Relaxed structures: ZrTe2

In ZrTe2, a fraction x of the Zr atoms was replaced by Ti. Every composition used one cell of 6 atoms with 2 of these sites, and the atoms and the lattice relaxed.

ZrTe2 (C2/m), relaxed in PBE+D3(BJ) (VASP):
{"group": "C2/m", "cell": {"a": 6.713, "b": 3.875, "c": 6.545, "beta": 90.08}, "sites": [["Te", "4i", 0.1664, 0.5, 0.7211], ["Zr", "2a", 0, 0, 0]]}

ZrTe2 (C2/m), relaxed in LDA (CP2K):
{"group": "C2/m", "cell": {"a": 6.72, "b": 3.879, "c": 6.572, "beta": 90.08}, "sites": [["Te", "4i", 0.1664, 0.5, 0.7283], ["Zr", "2a", 0, 0, 0]]}

ZrTiTe4 (C2/m), relaxed in PBE+D3(BJ) (VASP):
{"group": "C2/m", "cell": {"a": 14.491, "b": 3.786, "c": 6.568, "beta": 116.71}, "sites": [["Te", "4i", 0.1358, 0.5, 0.2919], ["Te", "4i", 0.1392, 0, 0.8146], ["Ti", "2a", 0, 0, 0], ["Zr", "2d", 0, 0.5, 0.5]]}

ZrTiTe4 (C2/m), relaxed in LDA (CP2K):
{"group": "C2/m", "cell": {"a": 14.56, "b": 3.79, "c": 6.576, "beta": 116.58}, "sites": [["Te", "4i", 0.1321, 0.5, 0.2879], ["Te", "4i", 0.1357, 0, 0.8112], ["Ti", "2a", 0, 0, 0], ["Zr", "2d", 0, 0.5, 0.5]]}

TiTe2 (C2/m), relaxed in LDA (CP2K):
{"group": "C2/m", "cell": {"a": 6.409, "b": 3.704, "c": 6.417, "beta": 90.04}, "sites": [["Te", "4i", 0.1665, 0.5, 0.7356], ["Ti", "2a", 0, 0, 0]]}
